Relaxed structures: VRh2Ga

Films of VRh2Ga with (110) faces were cut to different thicknesses. Each has the bulk's composition, and bare surfaces. The in-plane lattice was held at the bulk's, and all atoms relaxed.

VRh2Ga (P4/mmm), relaxed in r2SCAN:
{"group": "P4/mmm", "cell": {"a": 2.806, "c": 6.848}, "sites": [["Ga", "1d", 0.5, 0.5, 0.5], ["Rh", "2g", 0, 0, 0.2534], ["V", "1c", 0.5, 0.5, 0]]}

VRh2Ga (P4/mmm), relaxed in r2SCAN+SOC:
{"group": "P4/mmm", "cell": {"a": 2.805, "c": 6.849}, "sites": [["Ga", "1d", 0.5, 0.5, 0.5], ["Rh", "2g", 0, 0, 0.2534], ["V", "1c", 0.5, 0.5, 0]]}

The (110) surface of VRh2Ga (P4/mmm), 3.9 Å film, relaxed in r2SCAN:
8
Lattice="6.8472 0 0 0 3.9678 0 0 0 14.9702" pbc="T T F"
Ga 3.424 0 6.352
Rh 1.733 1.984 6.546
Rh 5.114 1.984 6.546
V 0 0 6.718
V 0 1.984 8.252
Rh 1.733 0 8.425
Rh 5.114 0 8.425
Ga 3.424 1.984 8.618

The (110) surface of VRh2Ga (P4/mmm), 3.9 Å film, relaxed in PBEsol:
8
Lattice="6.8437 0 0 0 3.9437 0 0 0 14.9702" pbc="T T F"
Ga 3.422 0 6.352
Rh 1.725 1.972 6.554
Rh 5.119 1.972 6.554
V 0 0 6.71
V 0 1.972 8.261
Rh 1.725 0 8.417
Rh 5.119 0 8.417
Ga 3.422 1.972 8.619

The (110) surface of VRh2Ga (P4/mmm), 3.9 Å film, relaxed in r2SCAN+SOC:
8
Lattice="6.8499 0 0 0 3.9673 0 0 0 14.9702" pbc="T T F"
Ga 3.425 0 6.352
Rh 1.735 1.984 6.546
Rh 5.115 1.984 6.546
V 0 0 6.718
V 0 1.984 8.252
Rh 1.735 0 8.425
Rh 5.115 0 8.425
Ga 3.425 1.984 8.618

The (110) surface of VRh2Ga (P4/mmm), 5.9 Å film, relaxed in r2SCAN:
12
Lattice="6.8472 0 0 0 3.9678 0 0 0 16.9405" pbc="T T F"
Ga 3.424 0 6.165
Rh 1.751 1.984 6.536
Rh 5.096 1.984 6.536
V 0 0 6.798
Rh 1.81 0 8.47
Rh 5.037 0 8.47
V 0 1.984 8.47
Ga 3.424 1.984 8.47
V 0 0 10.142
Rh 1.751 1.984 10.405
Rh 5.096 1.984 10.405
Ga 3.424 0 10.776

The (110) surface of VRh2Ga (P4/mmm), 5.9 Å film, relaxed in PBEsol:
12
Lattice="6.8437 0 0 0 3.9437 0 0 0 16.9405" pbc="T T F"
Ga 3.422 0 6.17
Rh 1.749 1.972 6.551
Rh 5.095 1.972 6.551
V 0 0 6.789
Rh 1.787 0 8.47
Rh 5.057 0 8.47
V 0 1.972 8.47
Ga 3.422 1.972 8.47
V 0 0 10.152
Rh 1.749 1.972 10.389
Rh 5.095 1.972 10.389
Ga 3.422 0 10.77

The (110) surface of VRh2Ga (P4/mmm), 5.9 Å film, relaxed in r2SCAN+SOC:
12
Lattice="6.8499 0 0 0 3.9673 0 0 0 16.9405" pbc="T T F"
Ga 3.425 0 6.165
Rh 1.753 1.984 6.536
Rh 5.097 1.984 6.536
V 0 0 6.798
Rh 1.81 0 8.47
Rh 5.04 0 8.47
V 0 1.984 8.47
Ga 3.425 1.984 8.47
V 0 0 10.142
Rh 1.753 1.984 10.405
Rh 5.097 1.984 10.405
Ga 3.425 0 10.776

The (110) surface of VRh2Ga (P4/mmm), 7.9 Å film, relaxed in r2SCAN:
16
Lattice="6.8472 0 0 0 3.9678 0 0 0 18.9107" pbc="T T F"
Ga 3.424 0 6.214
Rh 1.586 1.984 6.508
Rh 5.261 1.984 6.508
V 0 0 6.895
Ga 3.424 1.984 8.286
Rh 1.852 0 8.462
Rh 4.996 0 8.462
V 0 1.984 8.59
V 0 0 10.32
Rh 1.852 1.984 10.449
Rh 4.996 1.984 10.449
Ga 3.424 0 10.625
V 0 1.984 12.015
Rh 1.586 0 12.402
Rh 5.261 0 12.402
Ga 3.424 1.984 12.697

The (110) surface of VRh2Ga (P4/mmm), 7.9 Å film, relaxed in PBEsol:
16
Lattice="6.8437 0 0 0 3.9437 0 0 0 18.9107" pbc="T T F"
Ga 3.422 0 6.222
Rh 1.586 1.972 6.526
Rh 5.258 1.972 6.526
V 0 0 6.885
Ga 3.422 1.972 8.3
Rh 1.833 0 8.468
Rh 5.01 0 8.468
V 0 1.972 8.588
V 0 0 10.323
Rh 1.833 1.972 10.442
Rh 5.01 1.972 10.442
Ga 3.422 0 10.611
V 0 1.972 12.026
Rh 1.586 0 12.384
Rh 5.258 0 12.384
Ga 3.422 1.972 12.689

The (110) surface of VRh2Ga (P4/mmm), 7.9 Å film, relaxed in r2SCAN+SOC:
16
Lattice="6.8499 0 0 0 3.9673 0 0 0 18.9107" pbc="T T F"
Ga 3.425 0 6.216
Rh 1.585 1.984 6.508
Rh 5.265 1.984 6.508
V 0 0 6.896
Ga 3.425 1.984 8.285
Rh 1.853 0 8.462
Rh 4.997 0 8.462
V 0 1.984 8.591
V 0 0 10.32
Rh 1.853 1.984 10.449
Rh 4.997 1.984 10.449
Ga 3.425 0 10.626
V 0 1.984 12.015
Rh 1.585 0 12.403
Rh 5.265 0 12.403
Ga 3.425 1.984 12.694
